Crystal record: NbCo6Si6 (P6/mmm)

NbCo6Si6 was modelled from HfCo6Si6 (P6/mmm; itself made from HfCo6Ge6 by substitution) by replacing Hf by Nb.

Method
Quantum ESPRESSO relaxed the cell in PBEsol, with GBRV 1.5 ultrasoft PBEsol pseudopotentials, cutoffs of 45 Ry for the orbitals and 360 Ry for the density, and Gaussian smearing of 0.1 eV. That geometry also served for r2SCAN (VASP). A copy was also relaxed with the machine-learned potential MACE-MPA-0.

Computing times, on virtual CPUs of a shared Intel Xeon server
Method | k-points | One run
PBEsol (Quantum ESPRESSO) | 7×7×4 | 99 s on 6 CPUs
r2SCAN (VASP) | 7×7×4 | not given
MACE-MPA-0 | n/a | under 1 s on 1 CPU
One run is the wall time to compute the 13-atom cell from scratch, at fixed geometry with those k-points, plus any analysis of its bands, orbitals and charges, which differs between methods.

The properties listed below are for a state with no moment on Co. The density of states is a broadened average over interpolated bands, and can be 20% or more from the value at the Fermi level itself.

Structure
The crystal is hexagonal (P6/mmm). Its primitive cell in extended XYZ format, in Å:
13
Lattice="4.8092 0 0 -2.4046 4.1649 0 0 0 7.4202" pbc="T T T"
Si 2.405 1.388 0
Si 0 2.777 0
Si 2.405 1.388 3.71
Si 0 2.777 3.71
Si 0 0 4.905
Si 0 0 2.516
Co 1.202 2.082 5.568
Co 2.405 0 5.568
Co -1.202 2.082 5.568
Co 1.202 2.082 1.852
Co 2.405 0 1.852
Co -1.202 2.082 1.852
Nb 0 0 0

Stability
At 0 K, MACE-MPA-0 finds it unstable, with imaginary vibration at the zone centre (down to 44i cm⁻¹).

Properties
Property | Method and value
Formation energy (eV/atom) | PBEsol gives −0.616, MACE-MPA-0 gives −0.500
Volume per atom (Å³) | PBEsol gives 11.43, MACE-MPA-0 gives 11.76
Bulk modulus (GPa) | MACE-MPA-0 gives 209
Density of states within 0.4 eV of E_F (states/eV per atom) | PBEsol gives 0.64, r2SCAN gives 0.53

It has no band gap in PBEsol, and the states at the Fermi level are mainly Co d.